Relaxed structures: SrIr2In2

In SrIr2In2, every Ir atom was replaced by Ni, Cu or Pt. Each began in the structure of SrIr2In2, and the atoms and the lattice relaxed within its symmetry.

SrIr2In2 (I4/mmm), relaxed in LDA (VASP):
{"group": "I4/mmm", "cell": {"a": 4.439, "c": 10.951}, "sites": [["In", "4d", 0, 0.5, 0.25], ["Ir", "4e", 0, 0, 0.3901], ["Sr", "2a", 0, 0, 0]]}

SrIr2In2 (I4/mmm), relaxed in r2SCAN+rVV10 (our DFT code):
{"group": "I4/mmm", "cell": {"a": 4.481, "c": 11.044}, "sites": [["In", "4d", 0, 0.5, 0.25], ["Ir", "4e", 0, 0, 0.3906], ["Sr", "2a", 0, 0, 0]]}

SrIr2In2 (I4/mmm), relaxed in MS-B86bl (VASP):
{"group": "I4/mmm", "cell": {"a": 4.532, "c": 10.977}, "sites": [["In", "4d", 0, 0.5, 0.25], ["Ir", "4e", 0, 0, 0.3902], ["Sr", "2a", 0, 0, 0]]}

SrIr2In2 (I4/mmm), relaxed in HSEsol (our DFT code):
{"group": "I4/mmm", "cell": {"a": 4.457, "c": 10.966}, "sites": [["In", "4d", 0, 0.5, 0.25], ["Ir", "4e", 0, 0, 0.3906], ["Sr", "2a", 0, 0, 0]]}

SrIr2In2 (I4/mmm), relaxed in BLYP (SIESTA):
{"group": "I4/mmm", "cell": {"a": 4.604, "c": 11.388}, "sites": [["In", "4d", 0, 0.5, 0.25], ["Ir", "4e", 0, 0, 0.3909], ["Sr", "2a", 0, 0, 0]]}

SrNi2In2 (I4/mmm), relaxed in PBEsol (our DFT code):
{"group": "I4/mmm", "cell": {"a": 4.372, "c": 10.602}, "sites": [["In", "4d", 0, 0.5, 0.25], ["Ni", "4e", 0, 0, 0.3912], ["Sr", "2a", 0, 0, 0]]}

SrNi2In2 (I4/mmm), relaxed in LDA (VASP):
{"group": "I4/mmm", "cell": {"a": 4.324, "c": 10.467}, "sites": [["In", "4d", 0, 0.5, 0.25], ["Ni", "4e", 0, 0, 0.391], ["Sr", "2a", 0, 0, 0]]}

SrNi2In2 (I4/mmm), relaxed in r2SCAN+rVV10 (our DFT code):
{"group": "I4/mmm", "cell": {"a": 4.395, "c": 10.596}, "sites": [["In", "4d", 0, 0.5, 0.25], ["Ni", "4e", 0, 0, 0.3913], ["Sr", "2a", 0, 0, 0]]}

SrNi2In2 (I4/mmm), relaxed in HSE06 (our DFT code):
{"group": "I4/mmm", "cell": {"a": 4.422, "c": 10.739}, "sites": [["In", "4d", 0, 0.5, 0.25], ["Ni", "4e", 0, 0, 0.3878], ["Sr", "2a", 0, 0, 0]]}

SrNi2In2 (I4/mmm), relaxed in HSEsol (our DFT code):
{"group": "I4/mmm", "cell": {"a": 4.369, "c": 10.582}, "sites": [["In", "4d", 0, 0.5, 0.25], ["Ni", "4e", 0, 0, 0.388], ["Sr", "2a", 0, 0, 0]]}

SrNi2In2 (I4/mmm), relaxed in BLYP (SIESTA):
{"group": "I4/mmm", "cell": {"a": 4.559, "c": 10.717}, "sites": [["In", "4d", 0, 0.5, 0.25], ["Ni", "4e", 0, 0, 0.39], ["Sr", "2a", 0, 0, 0]]}

SrCu2In2 (I4/mmm), relaxed in r2SCAN (our DFT code):
{"group": "I4/mmm", "cell": {"a": 4.437, "c": 11.19}, "sites": [["Cu", "4e", 0, 0, 0.3898], ["In", "4d", 0, 0.5, 0.25], ["Sr", "2a", 0, 0, 0]]}

SrCu2In2 (I4/mmm), relaxed in LDA (VASP):
{"group": "I4/mmm", "cell": {"a": 4.336, "c": 11.001}, "sites": [["Cu", "4e", 0, 0, 0.3908], ["In", "4d", 0, 0.5, 0.25], ["Sr", "2a", 0, 0, 0]]}

SrCu2In2 (I4/mmm), relaxed in r2SCAN+rVV10 (our DFT code):
{"group": "I4/mmm", "cell": {"a": 4.411, "c": 11.137}, "sites": [["Cu", "4e", 0, 0, 0.3901], ["In", "4d", 0, 0.5, 0.25], ["Sr", "2a", 0, 0, 0]]}

SrCu2In2 (I4/mmm), relaxed in HSE06 (our DFT code):
{"group": "I4/mmm", "cell": {"a": 4.446, "c": 11.469}, "sites": [["Cu", "4e", 0, 0, 0.3896], ["In", "4d", 0, 0.5, 0.25], ["Sr", "2a", 0, 0, 0]]}

SrCu2In2 (I4/mmm), relaxed in HSEsol (our DFT code):
{"group": "I4/mmm", "cell": {"a": 4.389, "c": 11.271}, "sites": [["Cu", "4e", 0, 0, 0.3894], ["In", "4d", 0, 0.5, 0.25], ["Sr", "2a", 0, 0, 0]]}

SrCu2In2 (I4/mmm), relaxed in BLYP (SIESTA):
{"group": "I4/mmm", "cell": {"a": 4.555, "c": 11.67}, "sites": [["Cu", "4e", 0, 0, 0.394], ["In", "4d", 0, 0.5, 0.25], ["Sr", "2a", 0, 0, 0]]}

SrPt2In2 (I4/mmm), relaxed in PBEsol (our DFT code):
{"group": "I4/mmm", "cell": {"a": 4.407, "c": 11.649}, "sites": [["In", "4d", 0, 0.5, 0.25], ["Pt", "4e", 0, 0, 0.3883], ["Sr", "2a", 0, 0, 0]]}

SrPt2In2 (I4/mmm), relaxed in LDA (VASP):
{"group": "I4/mmm", "cell": {"a": 4.367, "c": 11.575}, "sites": [["In", "4d", 0, 0.5, 0.25], ["Pt", "4e", 0, 0, 0.3883], ["Sr", "2a", 0, 0, 0]]}

SrPt2In2 (I4/mmm), relaxed in r2SCAN+rVV10 (our DFT code):
{"group": "I4/mmm", "cell": {"a": 4.417, "c": 11.668}, "sites": [["In", "4d", 0, 0.5, 0.25], ["Pt", "4e", 0, 0, 0.3879], ["Sr", "2a", 0, 0, 0]]}

SrPt2In2 (I4/mmm), relaxed in MS-B86bl (VASP):
{"group": "I4/mmm", "cell": {"a": 4.472, "c": 11.603}, "sites": [["In", "4d", 0, 0.5, 0.25], ["Pt", "4e", 0, 0, 0.388], ["Sr", "2a", 0, 0, 0]]}

SrPt2In2 (I4/mmm), relaxed in HSE06 (our DFT code):
{"group": "I4/mmm", "cell": {"a": 4.454, "c": 11.723}, "sites": [["In", "4d", 0, 0.5, 0.25], ["Pt", "4e", 0, 0, 0.3866], ["Sr", "2a", 0, 0, 0]]}

SrPt2In2 (I4/mmm), relaxed in HSEsol (our DFT code):
{"group": "I4/mmm", "cell": {"a": 4.405, "c": 11.606}, "sites": [["In", "4d", 0, 0.5, 0.25], ["Pt", "4e", 0, 0, 0.3868], ["Sr", "2a", 0, 0, 0]]}

SrPt2In2 (I4/mmm), relaxed in BLYP (SIESTA):
{"group": "I4/mmm", "cell": {"a": 4.546, "c": 12.216}, "sites": [["In", "4d", 0, 0.5, 0.25], ["Pt", "4e", 0, 0, 0.3896], ["Sr", "2a", 0, 0, 0]]}

SrCu2In2 (I4/mmm), held on the lattice of SrIr2In2, relaxed in r2SCAN (our DFT code):
{"group": "I4/mmm", "cell": {"a": 4.505, "c": 11.073}, "sites": [["Cu", "4e", 0, 0, 0.3881], ["In", "4d", 0, 0.5, 0.25], ["Sr", "2a", 0, 0, 0]]}

SrCu2In2 (I4/mmm), held on the lattice of SrIr2In2, relaxed in PBEsol (our DFT code):
{"group": "I4/mmm", "cell": {"a": 4.474, "c": 11.016}, "sites": [["Cu", "4e", 0, 0, 0.3888], ["In", "4d", 0, 0.5, 0.25], ["Sr", "2a", 0, 0, 0]]}

SrCu2In2 (I4/mmm), held on the lattice of SrIr2In2, relaxed in LDA (VASP):
{"group": "I4/mmm", "cell": {"a": 4.439, "c": 10.951}, "sites": [["Cu", "4e", 0, 0, 0.3887], ["In", "4d", 0, 0.5, 0.25], ["Sr", "2a", 0, 0, 0]]}

SrCu2In2 (I4/mmm), held on the lattice of SrIr2In2, relaxed in r2SCAN+rVV10 (our DFT code):
{"group": "I4/mmm", "cell": {"a": 4.482, "c": 11.041}, "sites": [["Cu", "4e", 0, 0, 0.3884], ["In", "4d", 0, 0.5, 0.25], ["Sr", "2a", 0, 0, 0]]}

SrCu2In2 (I4/mmm), held on the lattice of SrIr2In2, relaxed in HSE06 (our DFT code):
{"group": "I4/mmm", "cell": {"a": 4.5, "c": 11.057}, "sites": [["Cu", "4e", 0, 0, 0.3874], ["In", "4d", 0, 0.5, 0.25], ["Sr", "2a", 0, 0, 0]]}

SrCu2In2 (I4/mmm), held on the lattice of SrIr2In2, relaxed in HSEsol (our DFT code):
{"group": "I4/mmm", "cell": {"a": 4.458, "c": 10.964}, "sites": [["Cu", "4e", 0, 0, 0.3872], ["In", "4d", 0, 0.5, 0.25], ["Sr", "2a", 0, 0, 0]]}

SrCu2In2 (I4/mmm), held on the lattice of SrIr2In2, relaxed in BLYP (SIESTA):
{"group": "I4/mmm", "cell": {"a": 4.604, "c": 11.388}, "sites": [["Cu", "4e", 0, 0, 0.3917], ["In", "4d", 0, 0.5, 0.25], ["Sr", "2a", 0, 0, 0]]}
